Relaxed structures: Si7Ge2Sn5

One point defect at a time was put into Si7Ge2Sn5: Si vacancy (site 1 of 7); Ge vacancy (next to 1 Si and 3 Sn). The perfect cell has 42 atoms. Its lattice was held, and the atoms relaxed.

Si7Ge2Sn5 (Cm), relaxed in r2SCAN (our DFT code):
{"group": "Cm", "cell": {"a": 7.207, "b": 4.161, "c": 23.927, "beta": 95.76}, "sites": [["Ge", "2a", 0.1048, 0.5, 0.8145], ["Ge", "2a", 0.496, 0, 0.4879], ["Si", "2a", 0.0374, 0, 0.1119], ["Si", "2a", 0.2531, 0.5, 0.2594], ["Si", "2a", 0.2859, 0.5, 0.358], ["Si", "2a", 0.3215, 0, 0.9644], ["Si", "2a", 0.3952, 0.5, 0.6857], ["Si", "2a", 0.428, 0.5, 0.7841], ["Si", "2a", 0.4624, 0, 0.3872], ["Sn", "2a", 0.0737, 0, 0.2209], ["Sn", "2a", 0.142, 0.5, 0.9262], ["Sn", "2a", 0.1762, 0, 0.5286], ["Sn", "2a", 0.2158, 0, 0.6474], ["Sn", "2a", 0.3579, 0, 0.0736]]}

Si7Ge2Sn5 (Cm), relaxed in PBEsol (our DFT code):
{"group": "Cm", "cell": {"a": 7.192, "b": 4.152, "c": 23.834, "beta": 95.77}, "sites": [["Ge", "2a", 0.1045, 0.5, 0.8138], ["Ge", "2a", 0.4957, 0, 0.4871], ["Si", "2a", 0.0375, 0, 0.1122], ["Si", "2a", 0.2534, 0.5, 0.26], ["Si", "2a", 0.2862, 0.5, 0.3589], ["Si", "2a", 0.3214, 0, 0.9642], ["Si", "2a", 0.3954, 0.5, 0.6862], ["Si", "2a", 0.4282, 0.5, 0.785], ["Si", "2a", 0.462, 0, 0.3861], ["Sn", "2a", 0.0738, 0, 0.2211], ["Sn", "2a", 0.1418, 0.5, 0.9255], ["Sn", "2a", 0.1764, 0, 0.529], ["Sn", "2a", 0.2159, 0, 0.6476], ["Sn", "2a", 0.3578, 0, 0.0733]]}

Si7Ge2Sn5 (Cm), relaxed in vdW-DF3-opt1 (Quantum ESPRESSO):
{"group": "Cm", "cell": {"a": 7.212, "b": 4.164, "c": 23.897, "beta": 95.77}, "sites": [["Ge", "2a", 0.0035, 0.5, 0.5127], ["Ge", "2a", 0.3958, 0, 0.1862], ["Si", "2a", 0.0378, 0.5, 0.6136], ["Si", "2a", 0.0721, 0, 0.2151], ["Si", "2a", 0.1047, 0, 0.3139], ["Si", "2a", 0.1789, 0.5, 0.0359], ["Si", "2a", 0.2137, 0, 0.641], ["Si", "2a", 0.2466, 0, 0.7399], ["Si", "2a", 0.4627, 0.5, 0.8878], ["Sn", "2a", 0.1424, 0.5, 0.9267], ["Sn", "2a", 0.2843, 0.5, 0.3526], ["Sn", "2a", 0.323, 0.5, 0.4711], ["Sn", "2a", 0.3586, 0, 0.0747], ["Sn", "2a", 0.4262, 0.5, 0.7788]]}

A neutral Si vacancy (site 1 of 7) in Si7Ge2Sn5 (Cm), 42-atom cell, spin-polarized, relaxed in r2SCAN (our DFT code):
41
Lattice="6.2413 -3.6034 0 -6.2413 -3.6034 0 2.0804 -1.2011 -23.8062" pbc="T T T"
Si -0.043 -7.162 -23.072
Si 2.02 -3.589 -23.072
Si -2.117 -3.583 -23.017
Sn 2.026 -5.974 -22.124
Sn -0.036 -2.373 -22.128
Sn 4.118 -2.385 -22.128
Ge 2.064 -5.997 -19.443
Ge -0.017 -2.379 -19.446
Ge 4.132 -2.399 -19.446
Si -4.178 -4.793 -18.698
Si -0.022 -4.792 -18.717
Si 4.142 -4.795 -18.698
Si -0.01 -4.799 -16.355
Si -4.166 -4.799 -16.341
Si 4.154 -4.803 -16.341
Sn -0.007 -7.2 -15.42
Sn -2.085 -3.601 -15.41
Sn 2.071 -3.601 -15.42
Sn 0.014 -7.212 -12.575
Sn -2.065 -3.612 -12.564
Sn 2.092 -3.613 -12.575
Ge 2.088 -6.01 -11.569
Ge 0.013 -2.403 -11.569
Ge 4.168 -2.413 -11.569
Si 2.113 -6.025 -9.159
Si 0.031 -2.416 -9.159
Si 4.188 -2.423 -9.159
Si 0.013 -4.812 -8.473
Si -4.112 -4.811 -8.445
Si 4.191 -4.844 -8.445
Si 4.214 -4.883 -6.08
Si -4.067 -4.812 -6.08
Si 0.022 -4.817 -6.123
Sn 0.049 -7.226 -5.219
Sn 2.121 -3.637 -5.219
Sn -2.002 -3.649 -4.977
Si -0.003 -7.155 -2.622
Si 2.034 -3.627 -2.622
Sn -2.146 -5.688 -1.912
Sn -0.308 -2.504 -1.912
Sn -3.891 -2.558 -1.818

A neutral Si vacancy (site 1 of 7) in Si7Ge2Sn5 (Cm), 42-atom cell, spin-polarized, relaxed in PBEsol (our DFT code):
41
Lattice="6.2284 -3.5959 0 -6.2284 -3.5959 0 2.0761 -1.1986 -23.7134" pbc="T T T"
Si -0.033 -7.156 -22.991
Si -2.102 -3.581 -22.95
Si 2.028 -3.585 -22.991
Sn 2.031 -5.967 -22.042
Sn -0.028 -2.379 -22.044
Sn 4.122 -2.382 -22.044
Ge 2.068 -5.989 -19.36
Ge -0.012 -2.377 -19.362
Ge 4.129 -2.397 -19.362
Si -4.163 -4.787 -18.66
Si -0.015 -4.786 -18.683
Si 4.14 -4.789 -18.66
Si -4.154 -4.791 -16.301
Si -0.008 -4.79 -16.32
Si 4.148 -4.795 -16.301
Sn -0.003 -7.186 -15.381
Sn -2.077 -3.596 -15.367
Sn 2.07 -3.596 -15.381
Sn 0.007 -7.193 -12.543
Sn -2.069 -3.6 -12.527
Sn 2.08 -3.601 -12.543
Ge 2.079 -5.995 -11.507
Ge 0.012 -2.396 -11.508
Ge 4.158 -2.409 -11.508
Si 2.095 -6.004 -9.095
Si 0.024 -2.404 -9.097
Si 4.169 -2.415 -9.097
Si -4.108 -4.795 -8.402
Si 0 -4.795 -8.425
Si 4.174 -4.833 -8.402
Si -0.017 -4.785 -6.074
Si 4.19 -4.884 -6.041
Si -4.056 -4.783 -6.041
Sn 0.037 -7.205 -5.191
Sn 2.106 -3.621 -5.191
Sn -2.018 -3.63 -4.853
Si 0.005 -7.148 -2.596
Si 2.041 -3.622 -2.596
Sn -2.129 -5.651 -1.916
Sn -0.323 -2.523 -1.916
Sn -3.841 -2.577 -1.845

A neutral Ge vacancy (next to 1 Si and 3 Sn) in Si7Ge2Sn5 (Cm), 42-atom cell, relaxed in r2SCAN (our DFT code):
41
Lattice="6.2413 -3.6034 0 -6.2413 -3.6034 0 2.0804 -1.2011 -23.8062" pbc="T T T"
Si -2.098 -3.595 -22.966
Si 2.064 -3.592 -22.966
Si 6.224 -3.594 -22.961
Sn 2.066 -5.994 -22.029
Sn -0.018 -2.396 -22.029
Sn 4.14 -2.39 -22.019
Ge 2.009 -5.959 -19.354
Ge -0.076 -2.364 -19.354
Ge 4.074 -2.352 -19.333
Si -0.072 -4.772 -18.605
Si 4.097 -4.758 -18.605
Si 1.967 -1.136 -18.591
Si -0.147 -4.748 -16.248
Si 4.038 -4.706 -16.248
Si 1.892 -1.092 -16.228
Sn -2.225 -3.528 -15.363
Sn 1.942 -3.516 -15.363
Sn 6.051 -3.493 -15.158
Sn -2.277 -3.938 -12.541
Sn 2.272 -3.266 -12.541
Sn 5.702 -3.292 -12.084
Ge 2.014 -5.885 -11.7
Ge -0.138 -2.405 -11.7
Si 4.453 -2.571 -9.443
Si 2.257 -6.07 -9.303
Si 0.144 -2.523 -9.303
Si 2.285 -1.319 -8.728
Si 0.184 -4.912 -8.587
Si 4.347 -4.91 -8.587
Si 2.233 -1.289 -6.332
Si 0.113 -4.881 -6.234
Si 4.284 -4.864 -6.234
Sn -1.971 -3.677 -5.322
Sn 2.199 -3.662 -5.322
Sn 6.39 -3.689 -5.339
Si -2.034 -3.635 -2.71
Si 2.131 -3.628 -2.71
Si 6.303 -3.639 -2.721
Sn 2.131 -6.034 -1.773
Sn 0.05 -2.432 -1.773
Sn 4.219 -2.436 -1.774

A neutral Ge vacancy (next to 1 Si and 3 Sn) in Si7Ge2Sn5 (Cm), 42-atom cell, relaxed in PBEsol (our DFT code):
41
Lattice="6.2284 -3.5959 0 -6.2284 -3.5959 0 2.0761 -1.1986 -23.7134" pbc="T T T"
Si -2.094 -3.588 -22.87
Si 2.06 -3.584 -22.87
Si 6.211 -3.586 -22.864
Sn 2.06 -5.979 -21.923
Sn -0.021 -2.39 -21.923
Sn 4.129 -2.384 -21.909
Ge 2.017 -5.953 -19.251
Ge -0.064 -2.366 -19.251
Ge 4.076 -2.354 -19.224
Si -0.059 -4.768 -18.533
Si 4.1 -4.756 -18.533
Si 1.974 -1.139 -18.521
Si -0.132 -4.75 -16.177
Si 4.048 -4.702 -16.177
Si 1.899 -1.096 -16.162
Sn -2.211 -3.529 -15.288
Sn 1.951 -3.513 -15.288
Sn 6.053 -3.495 -15.079
Sn -2.266 -3.966 -12.468
Sn 2.302 -3.247 -12.468
Sn 5.674 -3.276 -12.039
Ge 2.01 -5.875 -11.674
Ge -0.136 -2.4 -11.674
Si 4.419 -2.551 -9.448
Si 2.247 -6.058 -9.275
Si 0.141 -2.513 -9.275
Si 2.274 -1.313 -8.718
Si 0.171 -4.901 -8.581
Si 4.33 -4.89 -8.581
Si 2.217 -1.28 -6.327
Si 0.1 -4.866 -6.229
Si 4.264 -4.845 -6.229
Sn -1.98 -3.661 -5.314
Sn 6.366 -3.675 -5.33
Sn 2.18 -3.646 -5.314
Si -2.035 -3.625 -2.707
Si 2.122 -3.618 -2.707
Si 6.285 -3.629 -2.719
Sn 2.119 -6.018 -1.762
Sn 0.043 -2.422 -1.762
Sn 4.203 -2.427 -1.763

A neutral Ge vacancy (next to 1 Si and 3 Sn) in Si7Ge2Sn5 (Cm), 42-atom cell, relaxed in vdW-DF3-opt1 (Quantum ESPRESSO):
41
Lattice="6.2457 -3.6059 0 -6.2457 -3.6059 0 2.0819 -1.202 -23.7758" pbc="T T T"
Si -2.096 -3.6 -22.928
Si 2.07 -3.596 -22.928
Si 6.232 -3.598 -22.923
Sn 2.068 -5.997 -21.978
Sn -0.018 -2.399 -21.978
Sn 4.144 -2.392 -21.966
Ge 2.021 -5.969 -19.303
Ge -0.066 -2.372 -19.303
Ge 4.087 -2.36 -19.279
Si -0.061 -4.781 -18.589
Si 4.11 -4.769 -18.589
Si 1.978 -1.142 -18.577
Si -0.129 -4.769 -16.225
Si 4.065 -4.716 -16.225
Si 1.916 -1.106 -16.211
Sn -2.21 -3.538 -15.328
Sn 1.959 -3.529 -15.328
Sn 6.081 -3.511 -15.123
Sn -2.266 -3.974 -12.501
Sn 2.309 -3.262 -12.501
Sn 5.694 -3.288 -12.083
Ge 2.016 -5.895 -11.707
Ge -0.133 -2.404 -11.707
Si 4.421 -2.553 -9.467
Si 2.245 -6.069 -9.301
Si 0.133 -2.515 -9.301
Si 2.27 -1.311 -8.735
Si 0.164 -4.909 -8.6
Si 4.333 -4.9 -8.6
Si 2.221 -1.282 -6.338
Si 0.098 -4.878 -6.241
Si 4.274 -4.857 -6.241
Sn -1.988 -3.67 -5.324
Sn 2.185 -3.656 -5.324
Sn 6.381 -3.684 -5.34
Si -2.041 -3.635 -2.711
Si 2.127 -3.627 -2.711
Si 6.302 -3.638 -2.723
Sn 2.124 -6.034 -1.765
Sn 0.041 -2.428 -1.765
Sn 4.214 -2.433 -1.765
